Relaxed structures: Na3Sb

In Na3Sb, every Sb atom was replaced by N, P, As or Bi. Each began in the structure of Na3Sb, and the atoms and the lattice relaxed within its symmetry.

Na3Sb (P63/mmc), relaxed in RPBE (Quantum ESPRESSO):
{"group": "P6_3/mmc", "cell": {"a": 5.451, "c": 9.692}, "sites": [["Na", "2b", 0, 0, 0.25], ["Na", "4f", "1/3", "2/3", 0.582], ["Sb", "2c", "1/3", "2/3", 0.25]]}

Na3N (P63/mmc), unstable to distortion according to a learned potential, relaxed in PBEsol (VASP):
{"group": "P6_3/mmc", "cell": {"a": 4.391, "c": 7.724}, "sites": [["N", "2c", "1/3", "2/3", 0.25], ["Na", "2b", 0, 0, 0.25], ["Na", "4f", "1/3", "2/3", 0.5711]]}

Na3N (P63/mmc), unstable to distortion according to a learned potential, relaxed in RPBE (Quantum ESPRESSO):
{"group": "P6_3/mmc", "cell": {"a": 4.549, "c": 7.929}, "sites": [["N", "2c", "1/3", "2/3", 0.25], ["Na", "2b", 0, 0, 0.25], ["Na", "4f", "1/3", "2/3", 0.5684]]}

Na3P (P63/mmc), relaxed in RPBE (Quantum ESPRESSO):
{"group": "P6_3/mmc", "cell": {"a": 5.046, "c": 8.976}, "sites": [["Na", "2b", 0, 0, 0.25], ["Na", "4f", "1/3", "2/3", 0.5788], ["P", "2c", "1/3", "2/3", 0.25]]}

Na3As (P63/mmc), relaxed in PBEsol (VASP):
{"group": "P6_3/mmc", "cell": {"a": 5.046, "c": 8.984}, "sites": [["As", "2c", "1/3", "2/3", 0.25], ["Na", "2b", 0, 0, 0.25], ["Na", "4f", "1/3", "2/3", 0.5802]]}

Na3As (P63/mmc), relaxed in RPBE (Quantum ESPRESSO):
{"group": "P6_3/mmc", "cell": {"a": 5.179, "c": 9.217}, "sites": [["As", "2c", "1/3", "2/3", 0.25], ["Na", "2b", 0, 0, 0.25], ["Na", "4f", "1/3", "2/3", 0.5794]]}

Na3Bi (P63/mmc), relaxed in RPBE (Quantum ESPRESSO):
{"group": "P6_3/mmc", "cell": {"a": 5.564, "c": 9.897}, "sites": [["Bi", "2c", "1/3", "2/3", 0.25], ["Na", "2b", 0, 0, 0.25], ["Na", "4f", "1/3", "2/3", 0.582]]}

Na3Bi (P63/mmc), relaxed in r2SCAN (GPAW):
{"group": "P6_3/mmc", "cell": {"a": 5.431, "c": 9.659}, "sites": [["Bi", "2c", "1/3", "2/3", 0.25], ["Na", "2b", 0, 0, 0.25], ["Na", "4f", "1/3", "2/3", 0.583]]}

Na3As (P63/mmc), held on the lattice of Na3Sb, relaxed in PBEsol (VASP):
{"group": "P6_3/mmc", "cell": {"a": 5.319, "c": 9.46}, "sites": [["As", "2c", "1/3", "2/3", 0.25], ["Na", "2b", 0, 0, 0.25], ["Na", "4f", "1/3", "2/3", 0.5777]]}

Na3As (P63/mmc), held on the lattice of Na3Sb, relaxed in RPBE (Quantum ESPRESSO):
{"group": "P6_3/mmc", "cell": {"a": 5.451, "c": 9.692}, "sites": [["As", "2c", "1/3", "2/3", 0.25], ["Na", "2b", 0, 0, 0.25], ["Na", "4f", "1/3", "2/3", 0.5768]]}
